Relaxed structures from a DFT study of interstitial B in Si2ON2 (Cmc21)

They can include metastable forms and reference structures, such as a clean host or a free molecule. Learned potentials proposed many of the starting structures, and made any amorphous part.

A periodic cell (BN64O32Si64, charge -2, atomic moments summing to 0.4 μB), relaxed in r2SCAN:
161
Lattice="-8.8846 0 9.712 8.8846 0 9.712 -8.8846 11.0019 0" pbc="T T T"
N -6.38 7.517 0.742
Si -2.964 1.931 2.439
Si -6.052 7.401 2.421
Si -7.317 10.148 2.383
Si -1.661 4.709 2.466
O -4.476 7.133 2.649
O -8.898 9.868 2.64
N 2.033 0.599 3.167
N -1.993 0.701 3.171
N -2.571 3.441 3.19
N -6.95 6.151 3.19
N -2.068 6.205 3.22
N -6.448 8.884 3.188
Si -1.573 0.835 4.826
Si 1.594 0.795 4.817
Si -11.755 9.089 4.849
Si -6.025 3.546 4.862
Si -2.883 3.587 4.868
Si -7.32 6.289 4.868
Si -1.574 6.346 4.856
Si -6.044 9.042 4.851
Si -2.886 9.091 4.87
O 0.013 1.118 5.022
O -4.459 3.885 5.131
O -8.892 6.617 5.113
O -4.471 9.381 5.089
N -6.372 2.023 5.589
N -2.456 2.087 5.612
N 2.477 2.051 5.588
N -6.956 4.779 5.622
N -1.968 4.836 5.616
N -6.4 7.532 5.623
N -2.502 7.587 5.622
N -10.837 10.337 5.61
N -6.952 10.291 5.61
Si 1.558 4.656 7.247
Si -5.978 1.87 7.259
Si -2.831 1.927 7.279
Si 2.842 1.911 7.257
Si -7.31 4.621 7.308
Si -1.58 4.688 7.279
Si -11.749 7.421 7.287
Si -6.038 7.379 7.304
Si -2.882 7.435 7.287
Si -7.312 10.148 7.282
Si -10.457 10.178 7.277
Si -1.585 10.199 7.31
O -4.395 1.58 7.487
O 4.416 1.609 7.503
O -8.899 4.319 7.508
O -0.015 4.365 7.534
O -4.453 7.093 7.526
O -8.89 9.836 7.519
N -6.836 0.61 8.022
N -1.916 0.686 8.045
N 1.942 0.656 8.034
N -6.341 3.378 8.011
N -2.471 3.429 8.043
N 2.443 3.398 8.03
N 1.963 6.141 8.029
N -1.961 6.189 8.041
N -11.371 8.934 8.039
N -6.416 8.894 8.042
N -2.511 8.94 8.039
N -6.934 6.125 8.072
N -10.824 6.182 8.052
Si -7.178 0.84 9.726
Si -1.564 0.838 9.72
Si 1.585 0.798 9.711
Si -5.927 3.53 9.688
Si -2.844 3.608 9.712
Si 2.821 3.569 9.697
Si 5.919 3.599 9.723
Si -10.457 6.31 9.733
Si -1.567 6.349 9.706
Si 1.566 6.3 9.689
Si -14.879 9.024 9.692
Si -6.043 9.013 9.721
Si -11.73 9.075 9.713
Si -2.892 9.092 9.71
Si 7.258 0.936 9.769
Si -7.307 6.226 9.777
O -4.394 4.045 9.898
O 4.36 4.037 9.901
O 0.006 6.683 9.917
O -13.307 9.353 9.934
O -4.474 9.368 9.938
O 0.013 1.155 9.966
O -8.883 6.59 9.973
B -8.807 1.632 10.29
N -6.005 1.969 10.424
N -7.021 4.652 10.41
N -15.764 10.26 10.446
N 2.516 2.045 10.468
N -2.496 2.086 10.475
N 6.085 2.064 10.461
N -10.887 4.816 10.493
N -1.896 4.831 10.469
N 1.863 4.781 10.462
N -6.377 7.503 10.466
N -11.358 7.577 10.482
N -2.477 7.588 10.464
N -10.83 10.333 10.475
N -6.959 10.284 10.459
N -2.008 10.348 10.452
O -8.677 2.684 11.255
Si -7.76 3.926 11.82
Si -5.903 1.835 12.134
Si -1.568 4.693 12.148
Si 1.553 4.651 12.144
Si -11.789 7.455 12.146
Si -2.856 7.452 12.136
Si -7.312 10.136 12.141
Si -10.442 10.173 12.149
Si -1.584 10.214 12.102
Si -2.818 1.931 12.162
Si 2.83 1.899 12.158
Si -6.023 7.355 12.169
O -0.011 4.333 12.432
O -4.409 7.136 12.357
O -8.885 9.781 12.374
O -4.352 1.562 12.532
O 4.375 1.562 12.517
O -8.982 4.655 12.598
N -6.495 3.293 12.844
N -1.861 0.701 12.897
N 1.865 0.672 12.882
N 2.481 3.418 12.897
N -2.491 3.453 12.894
N -6.881 6.17 12.89
N -1.929 6.202 12.895
N -6.338 8.947 12.872
N -11.412 8.966 12.901
N -2.476 8.955 12.896
Si -6.096 3.572 14.485
Si -7.316 6.296 14.461
Si -1.57 0.84 14.591
Si 1.558 0.789 14.573
Si -2.917 3.586 14.559
Si -1.586 6.327 14.575
Si -6.019 9.036 14.554
O -4.502 3.884 14.719
O -8.894 6.66 14.807
O -4.444 9.384 14.828
O -0.001 1.147 14.876
N -2.512 2.085 15.323
N -6.987 4.789 15.296
N -1.996 4.827 15.334
N -6.403 7.54 15.318
N -2.484 7.583 15.328
N -10.852 10.336 15.336
N -6.956 10.279 15.309
Si -2.889 1.925 17.004
Si -1.59 4.662 17.008
Si -6.019 7.387 16.965
Si -7.301 10.142 16.995
O -4.435 7.087 17.23
O -8.89 9.871 17.242
N -6.393 8.88 17.742
N -1.988 0.689 17.766
N -2.542 3.444 17.763

A periodic cell (BN64O32Si64, atomic moments summing to 0.7 μB), relaxed in r2SCAN:
161
Lattice="-8.8846 0 9.712 8.8846 0 9.712 -8.8846 11.0019 0" pbc="T T T"
N -6.379 7.567 0.748
Si -2.912 1.938 2.407
Si -1.577 4.664 2.426
Si -6.01 7.415 2.42
Si -7.301 10.175 2.431
O -4.438 7.097 2.67
O -8.885 9.922 2.701
N -2.052 0.66 3.175
N 2.051 0.66 3.175
N -2.526 3.434 3.183
N -6.937 6.18 3.18
N -6.392 8.918 3.18
Si -5.994 9.051 4.846
Si -1.791 0.829 4.862
Si 1.79 0.829 4.863
Si -6.055 3.588 4.852
Si -2.94 3.599 4.853
Si -7.32 6.331 4.851
Si -1.579 6.308 4.863
B 0 1.696 5.033
O 0 2.944 4.975
O -4.502 3.992 5.062
O -8.884 6.699 5.085
O -4.427 9.392 5.085
N -2.755 2.047 5.607
N 2.754 2.048 5.607
N -6.382 2.069 5.615
N -6.994 4.816 5.609
N -2.017 4.826 5.628
N -6.373 7.555 5.608
N -2.482 7.573 5.611
N -10.871 10.302 5.611
N -6.899 10.302 5.611
Si -6.049 1.925 7.3
Si -2.947 1.926 7.306
Si 2.946 1.926 7.306
Si -10.446 4.683 7.289
Si -7.323 4.683 7.29
Si -1.577 4.669 7.277
Si 1.577 4.669 7.277
Si -11.759 7.423 7.285
Si -6.01 7.423 7.285
Si -2.865 7.422 7.281
Si -10.469 10.179 7.277
Si -7.3 10.18 7.277
Si -1.565 10.168 7.284
O 0 4.368 7.532
O -4.439 7.101 7.527
O -8.885 9.885 7.496
O -4.496 1.584 7.64
O 4.496 1.584 7.64
O -8.885 4.351 7.567
N -6.99 0.685 8.038
N -1.967 0.691 8.017
N 1.967 0.691 8.018
N -6.395 3.444 8.036
N -2.51 3.43 8.034
N 2.51 3.431 8.034
N -10.828 6.19 8.039
N -6.941 6.19 8.039
N -1.941 6.182 8.037
N 1.941 6.183 8.037
N -11.377 8.932 8.039
N -6.392 8.933 8.039
N -2.505 8.937 8.035
Si -7.32 0.828 9.72
Si -1.575 0.831 9.691
Si 1.575 0.831 9.691
Si 7.32 0.827 9.72
Si -11.76 3.583 9.705
Si -6.009 3.584 9.706
Si -2.864 3.582 9.709
Si 2.864 3.582 9.709
Si -10.458 6.326 9.714
Si -7.311 6.327 9.714
Si -1.57 6.332 9.706
Si 1.57 6.333 9.706
Si -14.898 9.079 9.708
Si -11.754 9.078 9.712
Si -6.015 9.079 9.712
Si -2.871 9.079 9.708
O 0 1.146 9.912
O -8.884 1.161 10
O -4.436 3.9 9.956
O 4.436 3.9 9.956
O -8.884 6.645 9.957
O 0 6.665 9.962
O -13.326 9.406 9.957
O -4.443 9.407 9.957
N -6.378 2.07 10.456
N -2.478 2.075 10.459
N 2.477 2.076 10.459
N 6.378 2.069 10.457
N -10.847 4.824 10.467
N -6.923 4.824 10.467
N -1.94 4.822 10.46
N 1.94 4.823 10.46
N -11.379 7.572 10.467
N -6.39 7.572 10.467
N -2.505 7.567 10.46
N -15.831 10.314 10.465
N -10.828 10.326 10.455
N -6.941 10.326 10.455
N -1.937 10.314 10.465
Si -5.973 1.939 12.119
Si -2.834 1.927 12.132
Si 2.834 1.928 12.132
Si -7.308 4.664 12.139
Si -1.568 4.679 12.131
Si 1.568 4.679 12.131
Si -11.747 7.417 12.141
Si -6.022 7.418 12.141
Si -2.874 7.415 12.132
Si -10.455 10.173 12.129
Si -7.316 10.173 12.129
Si -1.584 10.175 12.143
O -8.885 4.353 12.314
O -4.406 1.616 12.365
O 4.405 1.616 12.365
O 0 4.362 12.375
O -4.447 7.098 12.383
O -8.885 9.836 12.365
N -1.925 0.68 12.892
N 1.925 0.68 12.892
N -6.359 3.434 12.896
N -2.46 3.426 12.893
N 2.46 3.426 12.893
N -10.824 6.176 12.898
N -6.945 6.177 12.898
N -1.948 6.18 12.892
N -11.376 8.932 12.886
N -6.394 8.932 12.887
N -2.492 8.918 12.892
Si -1.571 0.828 14.57
Si 1.57 0.828 14.57
Si -5.945 3.6 14.565
Si -2.83 3.588 14.564
Si -7.306 6.309 14.574
Si -1.564 6.331 14.563
Si -11.736 9.075 14.561
Si -6.033 9.075 14.561
Si -2.891 9.05 14.558
O 0 1.158 14.822
O -4.383 3.991 14.774
O -8.885 6.591 14.834
O -4.457 9.391 14.797
N -2.503 2.068 15.327
N -6.868 4.827 15.341
N -1.89 4.815 15.321
N -6.403 7.574 15.323
N -2.511 7.555 15.32
N -10.825 10.321 15.323
N -6.945 10.322 15.323
Si -2.836 1.924 17.012
Si -6.02 7.423 16.994
Si -7.321 10.168 16.996
O -4.446 7.102 17.239
O -8.885 9.809 17.231
N -1.895 0.685 17.75
N -2.49 3.443 17.747
N -6.379 8.938 17.747

A periodic cell (BN64O32Si64, charge +2, atomic moments summing to 0.6 μB), relaxed in r2SCAN:
161
Lattice="-8.8846 0 9.712 8.8846 0 9.712 -8.8846 11.0019 0" pbc="T T T"
N -6.382 7.573 0.753
Si -2.896 1.933 2.394
Si -1.564 4.662 2.425
Si -6.013 7.414 2.422
Si -7.308 10.161 2.407
O -8.888 9.853 2.63
O -4.442 7.093 2.684
N -1.955 0.68 3.157
N 1.928 0.689 3.168
N -2.498 3.418 3.179
N -6.95 6.188 3.185
N -6.377 8.935 3.178
Si 1.703 0.782 4.834
Si -1.682 0.86 4.797
Si -2.87 3.608 4.843
Si -5.937 9.032 4.831
Si -6.017 3.579 4.857
Si -7.316 6.323 4.858
Si -1.553 6.319 4.858
O -4.436 3.885 5.112
O -8.887 6.647 5.122
O -4.385 9.361 5.085
O -0.015 0.589 5.151
B -9.2 10.096 5.545
N -6.381 2.069 5.607
N -2.447 2.088 5.626
N 2.39 2.104 5.625
N -6.939 4.819 5.614
N -1.928 4.809 5.616
N -2.478 7.55 5.613
N -6.386 7.568 5.613
N -10.784 10.268 5.597
N -6.738 10.341 5.631
O -8.909 9.92 7.009
Si -6.016 1.924 7.278
Si 2.842 1.947 7.294
Si -2.875 1.956 7.306
Si -7.317 4.661 7.284
Si -1.566 4.683 7.294
Si 1.568 4.689 7.292
Si -11.759 7.376 7.29
Si -6.022 7.397 7.285
Si -2.868 7.421 7.28
Si -7.162 10.192 7.269
Si -1.565 10.168 7.279
Si -10.602 10.188 7.366
O -4.431 1.584 7.498
O 4.407 1.583 7.49
O -8.887 4.325 7.53
O 0 4.341 7.534
O -4.448 7.117 7.532
N -6.936 0.685 8.034
N 1.909 0.684 8.048
N -6.373 3.432 8.035
N 2.488 3.441 8.048
N -10.82 6.164 8.041
N -6.95 6.173 8.043
N -1.947 6.183 8.044
N 1.937 6.194 8.044
N -2.501 8.931 8.028
N -1.95 0.69 8.062
N -2.496 3.44 8.051
N -11.366 8.895 8.076
N -6.449 8.902 8.071
Si -7.317 0.832 9.702
Si 1.567 0.834 9.739
Si 7.306 0.825 9.692
Si -11.763 3.578 9.699
Si -6.019 3.583 9.709
Si -2.877 3.589 9.728
Si 2.865 3.591 9.722
Si -10.453 6.309 9.718
Si -7.316 6.321 9.718
Si -1.57 6.327 9.715
Si 1.566 6.334 9.719
Si -14.898 9.081 9.709
Si -6.028 9.068 9.742
Si -2.885 9.073 9.694
Si -1.583 0.837 9.759
Si -11.762 9.056 9.764
O -4.458 9.404 9.938
O -8.892 1.144 9.952
O -0.009 1.159 9.954
O -4.447 3.909 9.962
O 4.439 3.907 9.96
O -8.887 6.66 9.959
O -0.004 6.662 9.967
O -13.323 9.41 9.964
N 6.375 2.064 10.449
N -1.964 10.318 10.45
N -6.39 2.071 10.461
N -2.521 2.068 10.477
N 2.498 2.072 10.47
N -10.82 4.801 10.465
N -6.95 4.815 10.47
N -1.94 4.816 10.474
N 1.935 4.823 10.474
N -11.389 7.544 10.474
N -6.389 7.56 10.479
N -2.51 7.566 10.458
N -15.818 10.326 10.459
N -10.808 10.305 10.467
N -6.956 10.319 10.472
Si -6.011 1.936 12.124
Si 2.863 1.927 12.146
Si -7.315 4.675 12.142
Si -1.57 4.661 12.146
Si 1.567 4.675 12.147
Si -2.869 7.397 12.124
Si -10.439 10.16 12.15
Si -1.574 10.155 12.101
Si -2.881 1.914 12.155
Si -11.751 7.401 12.152
Si -6.012 7.418 12.15
Si -7.305 10.172 12.154
O -4.453 1.58 12.401
O 4.435 1.587 12.39
O -8.882 4.329 12.397
O -0.001 4.335 12.399
O -4.438 7.096 12.4
O -8.872 9.838 12.398
N -1.94 0.671 12.889
N 1.941 0.684 12.895
N -6.385 3.434 12.894
N -2.512 3.427 12.896
N 2.507 3.438 12.895
N -10.822 6.164 12.9
N -6.941 6.182 12.9
N -1.938 6.176 12.896
N -11.355 8.911 12.889
N -6.361 8.94 12.9
N -2.494 8.921 12.883
Si -2.916 8.992 14.525
Si -1.565 0.824 14.564
Si 1.568 0.836 14.568
Si -6.032 3.601 14.564
Si -2.881 3.563 14.569
Si -7.305 6.339 14.572
Si -1.562 6.3 14.565
Si -11.698 9.056 14.565
Si -6.016 9.091 14.577
O 0.001 1.172 14.81
O -4.457 3.866 14.831
O -8.874 6.661 14.818
O -4.428 9.443 14.842
N -2.513 2.05 15.313
N -6.943 4.832 15.332
N -1.95 4.803 15.322
N -2.499 7.549 15.328
N -6.365 7.575 15.321
N -10.794 10.309 15.313
N -6.942 10.328 15.323
Si -2.892 1.909 16.982
Si -1.572 4.648 16.994
Si -6.019 7.429 16.999
Si -7.312 10.176 16.997
O -4.443 7.103 17.25
O -8.88 9.85 17.258
N -1.961 0.676 17.738
N -2.521 3.42 17.738
N -6.373 8.941 17.748

A periodic cell (BN32O16Si32, charge +3), relaxed in r2SCAN:
81
Lattice="8.8846 -5.5009 0 -8.8846 -5.5009 0 0 -5.5009 -9.712" pbc="T T T"
O 0.003 -9.635 -9.593
O 0.002 -15.407 -9.434
O -4.292 -12.506 -9.442
O 4.297 -12.507 -9.441
N -1.427 -11.791 -9.112
N 1.432 -11.791 -9.112
N -2.459 -14.474 -8.954
N 2.464 -14.474 -8.953
N -6.871 -11.713 -8.951
N 6.875 -11.712 -8.951
N -2.611 -8.943 -8.966
N 2.618 -8.943 -8.966
Si -6.015 -9.125 -7.277
Si -2.894 -9.09 -7.264
Si 2.898 -9.089 -7.263
Si 6.019 -9.125 -7.277
Si -1.571 -6.352 -7.288
Si 1.575 -6.352 -7.288
Si -1.514 -11.877 -7.223
Si 1.518 -11.877 -7.224
O 0.002 -6.685 -7.108
O -4.45 -9.45 -7.017
O 4.454 -9.449 -7.016
O 0.002 -12.281 -6.869
N -2.553 -13.065 -6.584
N 2.558 -13.064 -6.584
N -1.92 -10.347 -6.593
N 1.924 -10.347 -6.594
N -6.959 -10.343 -6.513
N 6.963 -10.343 -6.513
N -2.479 -7.595 -6.521
N 2.484 -7.594 -6.521
Si -1.564 -10.212 -4.885
Si 1.568 -10.211 -4.885
Si -5.95 -7.418 -4.881
Si 5.956 -7.418 -4.881
Si -2.821 -7.443 -4.848
Si 2.826 -7.444 -4.849
Si -1.552 -4.655 -4.846
Si 1.557 -4.655 -4.846
O 0.002 -9.891 -4.654
O -4.385 -7.076 -4.596
O 4.39 -7.078 -4.596
O 0.003 -4.285 -4.565
N -1.96 -11.712 -4.128
N 1.965 -11.712 -4.128
N -2.472 -8.966 -4.127
N 2.477 -8.965 -4.126
N -6.328 -8.942 -4.129
N 6.335 -8.942 -4.129
N -1.834 -6.21 -4.063
N 1.839 -6.211 -4.063
Si -2.817 -9.149 -2.464
Si 2.822 -9.15 -2.464
Si -7.317 -6.381 -2.453
Si 7.321 -6.381 -2.452
Si -2.953 -3.548 -2.466
Si 2.958 -3.547 -2.466
Si -1.676 -6.294 -2.385
Si 1.682 -6.294 -2.385
O -4.385 -9.428 -2.174
O 4.39 -9.431 -2.176
O 0.002 -1.271 -2.22
N -1.892 -10.362 -1.689
N 1.896 -10.362 -1.69
N -6.306 -7.564 -1.672
N -2.432 -7.629 -1.687
N 2.438 -7.628 -1.687
N 6.309 -7.564 -1.672
N -2.007 -4.787 -1.681
N 2.012 -4.787 -1.681
O 0.003 -6.529 -1.504
B 0.003 -6.474 -0.067
Si -1.578 -4.492 -0.062
Si 1.584 -4.492 -0.062
Si -2.789 -7.518 -0.031
Si 2.794 -7.518 -0.032
Si -7.318 -4.741 -0.011
Si 7.323 -4.742 -0.011
Si -2.991 -1.886 -0.005
Si 2.996 -1.886 -0.006

A periodic cell (BN32O16Si32, charge +1), relaxed in r2SCAN:
81
Lattice="8.8846 -5.5009 0 -8.8846 -5.5009 0 0 -5.5009 -9.712" pbc="T T T"
Si -2.749 -12.968 -9.677
Si -1.585 -10.186 -9.68
Si -2.853 -7.475 -9.652
Si 7.307 -10.298 -9.616
O -4.331 -12.687 -9.45
O 4.472 -12.552 -9.49
O -0.02 -9.789 -9.485
O 0.162 -15.87 -9.394
N -6.772 -11.579 -9.397
N 2.46 -14.341 -9.035
N 1.954 -11.61 -9.018
N 2.466 -8.843 -9.04
N -2.323 -14.463 -8.886
N -1.885 -11.704 -8.922
N -2.561 -8.992 -8.907
N -1.916 -6.276 -8.808
B 0.837 -6.057 -8.819
Si 2.836 -8.978 -7.36
Si 1.607 -11.777 -7.335
Si -6.128 -9.117 -7.322
Si -1.538 -11.823 -7.244
Si -3.006 -9.164 -7.246
Si 6.026 -9.053 -7.238
O -4.58 -9.575 -7.103
O 4.422 -9.235 -7.143
Si -1.752 -6.407 -7.079
O 0.045 -12.095 -7.031
Si 1.142 -6.407 -6.979
N 2.518 -13.058 -6.602
N 1.973 -10.26 -6.604
N 2.396 -7.5 -6.569
N 1.718 -4.784 -6.558
N -2.416 -13.082 -6.479
N -1.998 -10.339 -6.483
N -2.755 -7.641 -6.474
N 6.803 -10.348 -6.445
O -0.313 -6.773 -6.35
Si 1.595 -10.114 -4.931
Si -6.042 -7.414 -4.917
Si 2.896 -7.334 -4.931
Si 1.48 -4.621 -4.86
Si -1.549 -10.169 -4.829
Si -2.949 -7.472 -4.77
Si 6.04 -7.396 -4.824
Si -1.651 -4.686 -4.788
O 0.024 -9.792 -4.662
O 4.465 -6.994 -4.689
O -4.503 -7.131 -4.5
O -0.083 -4.342 -4.526
N 1.923 -11.65 -4.208
N -6.415 -8.919 -4.166
N 2.577 -8.869 -4.224
N 1.929 -6.136 -4.152
N 6.342 -8.912 -4.052
N -1.891 -11.685 -4.046
N -2.478 -8.962 -4.037
N -2.036 -6.197 -4.048
Si 2.928 -8.953 -2.57
Si -7.252 -6.296 -2.531
Si 1.562 -6.267 -2.478
Si 2.918 -3.57 -2.515
Si -2.829 -9.135 -2.371
Si -1.583 -6.35 -2.406
Si 7.387 -6.369 -2.385
Si -2.854 -3.579 -2.379
O 0.089 -12.158 -2.151
O -4.415 -9.469 -2.188
O 0.006 -6.632 -2.201
O 4.441 -9.339 -2.144
N 1.898 -10.165 -1.933
N -6.23 -7.512 -1.821
N 2.539 -7.484 -1.741
N 1.92 -4.746 -1.735
N -1.886 -10.371 -1.577
N -2.425 -7.634 -1.628
N 6.477 -7.6 -1.598
N -1.983 -4.857 -1.632
Si 1.791 -10.029 -0.286
Si -5.865 -7.441 -0.149
Si 2.9 -7.32 -0.062
Si 1.548 -4.602 -0.062

A periodic cell (BN32O16Si32, charge +1), relaxed in r2SCAN:
81
Lattice="8.8846 -5.5009 0 -8.8846 -5.5009 0 0 -5.5009 -9.712" pbc="T T T"
B 0.436 -14.957 -9.681
Si 1.586 -10.285 -9.699
Si -1.559 -10.22 -9.694
Si 6.781 -10.101 -9.703
O 4.556 -12.487 -9.628
O -4.591 -12.425 -9.631
O -0.705 -14.586 -9.467
O 0.02 -9.977 -9.392
N -6.943 -11.752 -8.957
N 1.991 -11.799 -8.955
N 6.946 -11.616 -8.958
N -2.027 -11.717 -8.948
N -5.963 -8.995 -8.938
N 2.523 -9.031 -8.944
N -2.451 -8.931 -8.94
N 5.832 -8.933 -8.934
Si -1.58 -11.863 -7.287
Si 1.56 -11.918 -7.289
Si -2.781 -9.076 -7.252
Si -1.585 -6.266 -7.279
Si 1.573 -6.342 -7.285
Si -5.861 -9.118 -7.221
Si 2.795 -9.141 -7.242
Si 5.836 -9.055 -7.21
O -0.016 -12.297 -7.117
O -0.012 -6.572 -7.048
O -4.319 -9.448 -6.865
O 4.327 -9.453 -6.786
N -6.87 -10.349 -6.553
N 6.889 -10.265 -6.551
N 2.531 -13.12 -6.531
N -2.566 -13.046 -6.523
N 1.847 -10.388 -6.539
N -1.828 -10.319 -6.536
N 2.441 -7.611 -6.529
N -2.477 -7.535 -6.538
Si -6.021 -7.471 -4.853
Si 2.877 -7.467 -4.869
Si -2.879 -7.403 -4.869
Si -1.572 -4.662 -4.88
Si 1.582 -4.732 -4.882
Si -1.538 -10.156 -4.848
Si 1.563 -10.221 -4.85
Si 6.023 -7.397 -4.833
O 0.013 -4.404 -4.687
O -4.456 -7.121 -4.596
O 4.44 -7.11 -4.589
O 0.021 -9.819 -4.534
N -1.928 -11.658 -4.085
N 1.909 -11.748 -4.118
N -6.415 -8.985 -4.12
N 2.556 -9 -4.127
N -2.501 -8.918 -4.123
N 6.472 -8.894 -4.103
N -1.97 -6.161 -4.105
N 1.934 -6.245 -4.108
Si 3.023 -9.104 -2.487
Si -2.975 -9.039 -2.482
Si -1.585 -6.36 -2.433
Si 1.546 -6.432 -2.437
Si -7.264 -6.346 -2.435
Si 7.335 -6.246 -2.409
Si 2.769 -3.657 -2.446
Si -2.71 -3.548 -2.43
O -4.531 -9.37 -2.219
O 4.595 -9.237 -2.189
O -0.027 -6.78 -2.208
O 0.039 -11.768 -2.116
N 2.369 -10.479 -1.703
N -2.16 -10.312 -1.659
N -6.578 -7.706 -1.661
N 2.475 -7.676 -1.658
N -2.57 -7.564 -1.673
N 1.918 -4.931 -1.668
N -1.875 -4.839 -1.666
N 6.613 -7.587 -1.645
Si -3.043 -7.37 -0.019
Si 3.009 -7.444 -0.027
Si -6.749 -4.769 -0.045
Si 2.792 -2.033 -0.026
Si -2.769 -1.934 -0.019

A periodic cell (BN64O32Si64, charge +1), relaxed in r2SCAN:
161
Lattice="-8.8846 0 9.712 8.8846 0 9.712 -8.8846 11.0019 0" pbc="T T T"
N -6.34 7.506 0.754
Si -1.583 4.663 2.412
Si -5.993 7.396 2.435
Si -7.26 10.168 2.406
Si -3.043 1.949 2.482
O -8.871 9.942 2.522
O -4.417 7.1 2.678
N -1.982 0.733 3.132
N 2 0.685 3.137
N -2.551 3.454 3.167
N -6.927 6.17 3.188
N -6.393 8.909 3.183
Si 1.59 0.818 4.815
Si -1.57 0.854 4.81
Si -6.015 3.574 4.836
Si -1.555 6.348 4.837
Si -11.743 9.099 4.845
Si -2.871 3.607 4.853
Si -7.303 6.315 4.861
Si -6.001 9.065 4.853
O 0.014 1.13 4.997
O -4.447 3.906 5.11
O -8.868 6.66 5.112
O -4.433 9.412 5.099
N -6.355 2.046 5.578
N -2.435 2.109 5.592
N 2.474 2.069 5.587
N -6.954 4.793 5.612
N -1.949 4.85 5.595
N -6.363 7.55 5.606
N -2.483 7.584 5.598
N -6.928 10.316 5.587
N -10.83 10.355 5.585
Si -5.899 1.936 7.216
Si 2.807 1.919 7.265
Si -2.76 1.959 7.268
Si -7.319 4.636 7.285
Si -1.553 4.71 7.262
Si 1.579 4.673 7.257
Si -11.724 7.43 7.273
Si -6.006 7.404 7.28
Si -2.856 7.432 7.268
Si -10.436 10.187 7.256
Si -7.308 10.16 7.261
Si -1.574 10.213 7.301
O 4.382 1.629 7.477
O -4.335 1.7 7.491
O 0.01 4.399 7.48
O -4.427 7.117 7.533
O -8.875 9.823 7.479
O -8.895 4.298 7.551
N -6.614 0.584 7.997
N -1.888 0.693 8.032
N 1.928 0.662 8.034
N 6.768 0.692 8.037
N -6.377 3.387 8.043
N -2.394 3.443 8.042
N 2.423 3.402 8.036
N -6.926 6.148 8.033
N -10.805 6.183 8.035
N -1.936 6.201 8.033
N 1.984 6.153 8.031
N -11.343 8.939 8.018
N -6.397 8.914 8.023
N -2.459 8.934 8.034
Si -6.728 0.749 9.675
Si -1.549 0.841 9.713
Si 1.586 0.818 9.713
Si 6.756 0.898 9.711
Si -5.872 3.615 9.683
Si -2.783 3.617 9.701
Si 2.783 3.596 9.704
Si 5.826 3.655 9.696
Si -10.448 6.295 9.712
Si -7.295 6.283 9.707
Si 1.565 6.317 9.693
Si -1.54 6.361 9.698
Si -14.824 8.97 9.683
Si -11.686 9.066 9.693
Si -6.032 9.056 9.695
Si -2.884 9.061 9.691
B -8.464 1.46 9.851
O -4.336 4.077 9.859
O 4.301 4.158 9.872
O 0.019 6.759 9.903
O -13.269 9.338 9.903
O -4.454 9.382 9.924
O 0.021 1.172 9.982
O -9.601 1.865 10.033
O -8.869 6.561 9.974
N -2.03 10.38 10.447
N -5.977 2.057 10.469
N -2.494 2.087 10.466
N 2.532 2.06 10.47
N 5.813 2.078 10.468
N -10.877 4.781 10.456
N -6.904 4.759 10.452
N -1.85 4.844 10.465
N 1.805 4.792 10.459
N -6.382 7.541 10.452
N -11.331 7.564 10.467
N -2.478 7.588 10.467
N -15.645 10.268 10.471
N -10.812 10.334 10.463
N -6.941 10.305 10.459
Si -7.302 4.647 12.125
Si -1.554 4.705 12.15
Si 1.54 4.676 12.149
Si -11.73 7.433 12.136
Si -6.004 7.411 12.125
Si -2.854 7.444 12.14
Si -7.324 10.148 12.13
Si -10.432 10.173 12.135
Si -1.588 10.223 12.113
Si -5.872 1.922 12.19
Si -2.798 1.935 12.157
Si 2.808 1.913 12.166
O -8.885 4.314 12.341
O -4.426 7.108 12.373
O -8.881 9.761 12.363
O -4.337 1.561 12.545
O -0.01 4.356 12.482
O 4.333 1.56 12.626
N -1.842 0.701 12.888
N 1.854 0.671 12.883
N -6.348 3.424 12.88
N 2.475 3.439 12.883
N -2.495 3.467 12.88
N -10.795 6.189 12.875
N -6.937 6.165 12.869
N -1.928 6.211 12.897
N -6.372 8.923 12.877
N -11.384 8.953 12.889
N -2.475 8.963 12.881
Si -7.3 6.322 14.543
Si -6.001 9.062 14.548
Si -1.542 0.84 14.576
Si 1.564 0.806 14.571
Si -6.006 3.576 14.562
Si -2.863 3.602 14.551
Si -1.555 6.342 14.571
Si -11.742 9.095 14.564
O -4.437 3.9 14.818
O -8.866 6.664 14.804
O -4.435 9.411 14.8
O 0.015 1.175 14.896
N -2.494 2.086 15.298
N -6.931 4.816 15.3
N -1.938 4.83 15.324
N -6.353 7.545 15.297
N -2.477 7.59 15.312
N -10.802 10.33 15.33
N -6.962 10.281 15.304
Si -2.948 1.968 16.939
Si -1.582 4.662 17.002
Si -5.987 7.381 16.968
Si -7.261 10.15 16.99
O -4.411 7.101 17.228
O -8.859 10.071 17.321
N -6.402 8.866 17.743
N -2.57 3.448 17.755
